Gd2CuO4 (P21/c)

The starting structure is Materials Project mp-676060.

Method
VASP relaxed the atoms and the lattice in PBE+U, with PBE PAW potentials (O, Cu, Gd), a 520 eV cutoff, Gaussian smearing of 0.05 eV, U = 6 eV on Gd f and 4×4×5 k-points along the computed cell's own vectors. The spins are collinear and spin–orbit coupling is left out, so no moment has an orbital part. An atom's moment is the part within a sphere round it, so the atoms' moments needn't add up to the cell's. In a test, a search of spin orders like the one below ended with antiparallel spins for three in four known antiferromagnets, and with parallel ones for seven in eight ferromagnets.

Computing times, on virtual CPUs of a shared server
Method | k-points | Work | Runs | Total CPU time
PBE+U (VASP) | 4×4×5 | 1 cell of 14 atoms, relaxed | 8 | 17 h
A total includes any relaxation, mostly from another method's geometry, and further runs for band edges, spin states, other properties or references, whose cells and meshes can differ.

The PBE+U formation energy is against the pure elements, each relaxed by the same method. It includes the fitted corrections of Wang et al. (2021) that the Materials Project uses: −0.687 eV for each O. In a test on known compounds, such values lay typically 0.05 eV per atom from measured enthalpies, and over 0.18 in one case of ten. It doesn't show whether the crystal is stable against other compounds.

Structure
The crystal is monoclinic (P21/c). Its 14-atom cell in POSCAR format:
Gd2CuO4
1.0
6.6298 0 -0.0198
0 5.5535 0
-2.2474 0 5.0759
O Cu Gd
8 2 4
Direct
0.4977 0.7503 0.0067
0.9964 0.7143 0.2111
0.0036 0.2143 0.2889
0.5023 0.2503 0.4933
0.4977 0.7497 0.5067
0.9964 0.7857 0.7111
0.0036 0.2857 0.7889
0.5023 0.2497 0.9933
0 0 0
0 0.5 0.5
0.305 0.498 0.1548
0.305 0.002 0.6548
0.695 0.998 0.3452
0.695 0.502 0.8452

Spin moments in μB, in the same order of atoms:
PBE+U: 0.00 0.00 0.00 0.00 0.00 0.00 0.00 0.00 0.01 0.01 6.84 6.84 −6.84 −6.84

Results
Property | Method and value
Net spin moment of the 14-atom cell | PBE+U gives 0.02 μB
Formation energy | PBE+U gives −3.014 eV/atom
Volume | PBE+U gives 13.33 Å³ per atom

In PBE+U the state given has antiparallel spins that cancel, and no gap or one of under 0.1 eV. Its spins started with sizes of 7 μB on Gd. The crystal was first relaxed from a start with parallel spins, and two other patterns of signs were then tried at that geometry. The lower lay 2 meV per atom of Gd below the first state, so it was relaxed in its turn and is the one given. The first had parallel spins, with a net moment of 27.94 μB for this cell. So small a difference leaves the true order open. The relaxation kept the symmetry of the atoms and their starting spins. Any distortions of under 0.02 Å were then averaged out.